Relaxed structures: InGaAl2N4

In InGaAl2N4, one Al atom in 8 (site 2 of 4) was replaced by Mg, Si or Ge. All runs used one cell of 32 atoms, in which the atoms and the lattice relaxed.

Mg substituting for Al (site 2 of 4) in InGaAl2N4 (Cm), 1 in 8, spin-polarized, relaxed in r2SCAN:
32
Lattice="5.9755 -1.6106 -0.0463 -0.0015 -6.4479 0.0007 -0.6274 1.613 -9.9462" pbc="T T T"
N 2.675 -3.21 -9.13
N 2.674 -0.008 -9.138
N -0.302 -3.224 -8.983
N -0.281 0.002 -8.973
In 4.559 -6.45 -8.213
In 4.563 -3.217 -8.223
Ga 1.298 -3.226 -7.81
Ga 1.321 0.008 -7.791
N 1.449 -4.821 -6.728
N 1.33 -1.621 -6.636
N 3.968 -6.457 -6.18
N 4.093 -3.216 -6.135
Al 3.096 -4.835 -5.742
Al 3.088 -1.613 -5.721
Mg -0.081 -4.836 -5.33
Al -0.11 -1.611 -5.311
N -0.003 -3.122 -4.226
N 0.013 -0.101 -4.224
N 2.81 -4.829 -3.841
N 2.839 -1.618 -3.83
Ga 1.742 -3.21 -3.385
Ga 1.759 -0.012 -3.385
Al 4.584 -4.819 -3.007
Al 4.6 -1.627 -3.005
N 4.755 -6.446 -1.977
N 4.744 -3.223 -1.94
N 1.284 -6.448 -1.476
N 1.271 -3.224 -1.48
Al 0.419 -4.837 -0.956
Al 0.42 -1.611 -0.946
In 3.181 -6.445 -0.525
In 3.162 -3.223 -0.533

Mg substituting for Al (site 2 of 4) in InGaAl2N4 (Cm), 1 in 8, spin-polarized, relaxed in PBEsol:
32
Lattice="5.9758 -1.6105 -0.0437 -0.0026 -6.4514 0.0006 -0.6315 1.6135 -9.9416" pbc="T T T"
N 2.67 -3.211 -9.128
N 2.67 -0.008 -9.136
N -0.306 -3.226 -8.972
N -0.284 0.001 -8.961
In 4.551 -6.453 -8.211
In 4.556 -3.218 -8.219
Ga 1.293 -3.228 -7.804
Ga 1.318 0.008 -7.784
N 1.449 -4.823 -6.727
N 1.331 -1.622 -6.636
N 3.967 -6.461 -6.18
N 4.092 -3.217 -6.133
Al 3.096 -4.836 -5.739
Al 3.087 -1.614 -5.72
Mg -0.084 -4.839 -5.331
Al -0.109 -1.612 -5.309
N -0.003 -3.128 -4.225
N 0.013 -0.098 -4.223
N 2.806 -4.832 -3.835
N 2.835 -1.618 -3.825
Ga 1.74 -3.212 -3.384
Ga 1.758 -0.012 -3.384
Al 4.581 -4.821 -3.003
Al 4.598 -1.627 -3.001
N 4.75 -6.449 -1.97
N 4.74 -3.224 -1.933
N 1.284 -6.451 -1.475
N 1.271 -3.226 -1.478
Al 0.417 -4.839 -0.951
Al 0.419 -1.611 -0.942
In 3.178 -6.448 -0.524
In 3.159 -3.224 -0.533

Si substituting for Al (site 2 of 4) in InGaAl2N4 (Cm), 1 in 8, relaxed in r2SCAN:
32
Lattice="5.9598 -1.6082 -0.0184 0.0019 -6.426 0.0011 -0.6725 1.6084 -9.9062" pbc="T T T"
N 2.589 -3.214 -9.047
N -0.327 -0.005 -8.959
N 2.601 0.011 -9.024
N -0.321 -3.207 -8.946
In 4.51 -6.427 -8.208
In 4.485 -3.215 -8.205
Ga 1.22 -3.193 -7.755
Ga 1.209 -0.013 -7.759
N 1.348 -1.597 -6.557
N 1.247 -4.823 -6.483
N 4.073 -3.218 -6.056
N 4.179 -6.425 -6.017
Al 3.099 -4.812 -5.658
Al 3.096 -1.617 -5.677
Si -0.122 -4.819 -5.301
Al -0.116 -1.606 -5.331
N -0.008 -3.305 -4.347
N -0.021 0.093 -4.346
N 2.821 -4.828 -3.806
N 2.788 -1.602 -3.817
Ga 1.758 -6.413 -3.354
Ga 1.77 -3.23 -3.355
Al 4.565 -4.84 -2.961
Al 4.546 -1.589 -2.966
N 4.753 -3.213 -2.004
N 4.73 -6.428 -1.947
N 1.244 -6.423 -1.505
N 1.251 -3.216 -1.507
Al 0.412 -1.608 -0.964
Al 0.41 -4.818 -0.946
In 3.128 -6.43 -0.479
In 3.149 -3.204 -0.488

Si substituting for Al (site 2 of 4) in InGaAl2N4 (Cm), 1 in 8, relaxed in PBEsol:
32
Lattice="5.9593 -1.6098 -0.0151 0.0019 -6.4323 0.0013 -0.6778 1.6102 -9.896" pbc="T T T"
N 2.586 -3.219 -9.041
N 2.598 0.009 -9.018
N -0.324 -3.207 -8.929
N -0.33 -0.002 -8.941
In 4.504 -6.43 -8.198
In 4.48 -3.215 -8.195
Ga 1.217 -3.196 -7.743
Ga 1.207 -0.013 -7.747
N 1.349 -1.599 -6.553
N 1.249 -4.828 -6.482
N 4.071 -3.222 -6.051
N 4.175 -6.432 -6.009
Al 3.095 -4.818 -5.657
Al 3.095 -1.618 -5.674
Si -0.122 -4.823 -5.298
Al -0.116 -1.608 -5.326
N -0.008 -3.307 -4.342
N -0.022 0.093 -4.342
N 2.816 -4.832 -3.799
N 2.782 -1.603 -3.81
Ga 1.755 -6.419 -3.352
Ga 1.768 -3.232 -3.353
Al 4.561 -4.845 -2.954
Al 4.541 -1.59 -2.959
N 4.747 -3.216 -1.994
N 4.725 -6.434 -1.937
N 1.243 -6.43 -1.501
N 1.25 -3.219 -1.503
Al 0.41 -1.61 -0.957
Al 0.408 -4.823 -0.94
In 3.125 -6.439 -0.478
In 3.145 -3.21 -0.487

Ge substituting for Al (site 2 of 4) in InGaAl2N4 (Cm), 1 in 8, relaxed in r2SCAN:
32
Lattice="5.9837 -1.6141 -0.02 0.0007 -6.4538 0.0003 -0.6726 1.614 -9.9402" pbc="T T T"
N 2.613 -3.226 -9.091
N 2.615 0.002 -9.087
N -0.328 -3.22 -8.983
N -0.327 -0.006 -8.98
In 4.52 -6.453 -8.255
In 4.508 -3.229 -8.23
Ga 1.231 -3.205 -7.809
Ga 1.232 -0.021 -7.805
N 1.334 -4.841 -6.584
N 1.338 -1.612 -6.592
N 4.097 -6.456 -6.088
N 4.09 -3.225 -6.081
Al 3.109 -4.822 -5.687
Al 3.082 -1.633 -5.699
Ge -0.12 -4.841 -5.329
Al -0.121 -1.612 -5.348
N -0.006 -3.239 -4.303
N -0.006 0.014 -4.302
N 2.823 -4.842 -3.821
N 2.817 -1.613 -3.824
Ga 1.781 -3.229 -3.351
Ga 1.779 0.001 -3.353
Al 4.574 -4.844 -2.957
Al 4.569 -1.61 -2.96
N 4.752 -6.454 -1.962
N 4.765 -3.227 -1.978
N 1.256 -6.453 -1.499
N 1.258 -3.229 -1.5
Al 0.412 -4.839 -0.952
Al 0.417 -1.616 -0.953
In 3.148 -6.454 -0.485
In 3.157 -3.225 -0.492

Ge substituting for Al (site 2 of 4) in InGaAl2N4 (Cm), 1 in 8, relaxed in PBEsol:
32
Lattice="5.9831 -1.6156 -0.017 0.0009 -6.4592 0 -0.6777 1.6149 -9.9323" pbc="T T T"
N 2.609 -3.23 -9.087
N 2.612 0.002 -9.083
N -0.333 -3.224 -8.969
N -0.331 -0.008 -8.966
In 4.514 -6.46 -8.247
In 4.501 -3.232 -8.223
Ga 1.227 -3.208 -7.799
Ga 1.23 -0.021 -7.795
N 1.335 -4.845 -6.585
N 1.338 -1.614 -6.591
N 4.094 -6.461 -6.084
N 4.087 -3.227 -6.079
Al 3.107 -4.826 -5.686
Al 3.08 -1.634 -5.697
Ge -0.12 -4.845 -5.328
Al -0.121 -1.613 -5.346
N -0.006 -3.241 -4.299
N -0.006 0.014 -4.297
N 2.818 -4.846 -3.815
N 2.812 -1.614 -3.818
Ga 1.776 0.001 -3.351
Ga 1.779 -3.232 -3.349
Al 4.57 -4.848 -2.95
Al 4.565 -1.612 -2.952
N 4.746 -6.46 -1.952
N 4.759 -3.23 -1.967
N 1.256 -6.459 -1.496
N 1.258 -3.232 -1.497
Al 0.411 -4.843 -0.947
Al 0.416 -1.617 -0.947
In 3.145 -6.46 -0.485
In 3.154 -3.228 -0.491
